Relaxed structures: ZrNi2Si2

Hydrostatic pressure was applied to ZrNi2Si2. The atoms and the lattice relaxed at each pressure.

ZrNi2Si2 (I4/mmm), relaxed in WC (SIESTA):
{"group": "I4/mmm", "cell": {"a": 3.744, "c": 9.668}, "sites": [["Ni", "4d", 0, 0.5, 0.25], ["Si", "4e", 0, 0, 0.3803], ["Zr", "2a", 0, 0, 0]]}

ZrNi2Si2 (I4/mmm), at 2.5 GPa, relaxed in PBEsol (VASP):
{"group": "I4/mmm", "cell": {"a": 3.714, "c": 9.605}, "sites": [["Ni", "4d", 0, 0.5, 0.25], ["Si", "4e", 0, 0, 0.3801], ["Zr", "2a", 0, 0, 0]]}

ZrNi2Si2 (I4/mmm), at 2.5 GPa, relaxed in LDA (ABINIT):
{"group": "I4/mmm", "cell": {"a": 3.685, "c": 9.5}, "sites": [["Ni", "4d", 0, 0.5, 0.25], ["Si", "4e", 0, 0, 0.3796], ["Zr", "2a", 0, 0, 0]]}

ZrNi2Si2 (I4/mmm), at 2.5 GPa, relaxed in WC (SIESTA):
{"group": "I4/mmm", "cell": {"a": 3.724, "c": 9.639}, "sites": [["Ni", "4d", 0, 0.5, 0.25], ["Si", "4e", 0, 0, 0.3806], ["Zr", "2a", 0, 0, 0]]}

ZrNi2Si2 (I4/mmm), at 5 GPa, relaxed in PBEsol (VASP):
{"group": "I4/mmm", "cell": {"a": 3.696, "c": 9.577}, "sites": [["Ni", "4d", 0, 0.5, 0.25], ["Si", "4e", 0, 0, 0.3804], ["Zr", "2a", 0, 0, 0]]}

ZrNi2Si2 (I4/mmm), at 5 GPa, relaxed in LDA (ABINIT):
{"group": "I4/mmm", "cell": {"a": 3.669, "c": 9.474}, "sites": [["Ni", "4d", 0, 0.5, 0.25], ["Si", "4e", 0, 0, 0.3798], ["Zr", "2a", 0, 0, 0]]}

ZrNi2Si2 (I4/mmm), at 5 GPa, relaxed in WC (SIESTA):
{"group": "I4/mmm", "cell": {"a": 3.705, "c": 9.611}, "sites": [["Ni", "4d", 0, 0.5, 0.25], ["Si", "4e", 0, 0, 0.3809], ["Zr", "2a", 0, 0, 0]]}

ZrNi2Si2 (I4/mmm), at 7.5 GPa, relaxed in PBEsol (VASP):
{"group": "I4/mmm", "cell": {"a": 3.679, "c": 9.551}, "sites": [["Ni", "4d", 0, 0.5, 0.25], ["Si", "4e", 0, 0, 0.3806], ["Zr", "2a", 0, 0, 0]]}

ZrNi2Si2 (I4/mmm), at 7.5 GPa, relaxed in LDA (ABINIT):
{"group": "I4/mmm", "cell": {"a": 3.653, "c": 9.449}, "sites": [["Ni", "4d", 0, 0.5, 0.25], ["Si", "4e", 0, 0, 0.3801], ["Zr", "2a", 0, 0, 0]]}

ZrNi2Si2 (I4/mmm), at 7.5 GPa, relaxed in WC (SIESTA):
{"group": "I4/mmm", "cell": {"a": 3.689, "c": 9.581}, "sites": [["Ni", "4d", 0, 0.5, 0.25], ["Si", "4e", 0, 0, 0.3811], ["Zr", "2a", 0, 0, 0]]}
